Relaxed structures: Co3Pt3Ni2

Films of Co3Pt3Ni2 were cut with (010) or (100) faces. Each has the bulk's composition, and bare surfaces. Indices refer to the conventional cell of the ordered crystal (Immm). On the tetragonal axes of the simpler crystal in which Co and Pt aren't told apart, (010) is of the type {110} and (100) is of the type {110}. The in-plane lattice was held at the bulk's, and all atoms relaxed.

The (010) surface of Co3Pt3Ni2 (Immm), 9.3 Å film, spin-polarized, relaxed in PBEsol:
40
Lattice="14.6923 0 0 0 3.6275 0 0 0 20.4103" pbc="T T F"
Pt 5.433 0 6.512
Pt 9.259 0 6.512
Pt 0 1.814 6.463
Co 1.911 0 6.592
Co 12.782 0 6.592
Co 7.346 1.814 6.573
Ni 3.667 1.814 6.652
Ni 11.026 1.814 6.652
Co 0 0 8.267
Pt 7.346 0 8.328
Co 5.468 1.814 8.31
Co 9.224 1.814 8.31
Ni 3.68 0 8.377
Ni 11.012 0 8.377
Pt 1.889 1.814 8.353
Pt 12.804 1.814 8.353
Co 1.91 0 10.205
Pt 5.457 0 10.205
Pt 9.235 0 10.205
Co 12.783 0 10.205
Pt 0 1.814 10.205
Ni 3.657 1.814 10.205
Co 7.346 1.814 10.205
Ni 11.036 1.814 10.205
Ni 3.68 0 12.034
Ni 11.012 0 12.034
Co 0 0 12.143
Pt 7.346 0 12.082
Pt 1.889 1.814 12.057
Co 5.468 1.814 12.1
Co 9.224 1.814 12.1
Pt 12.804 1.814 12.057
Co 1.911 0 13.819
Co 12.782 0 13.819
Ni 3.667 1.814 13.758
Co 7.346 1.814 13.837
Ni 11.026 1.814 13.758
Pt 5.433 0 13.898
Pt 9.259 0 13.898
Pt 0 1.814 13.948
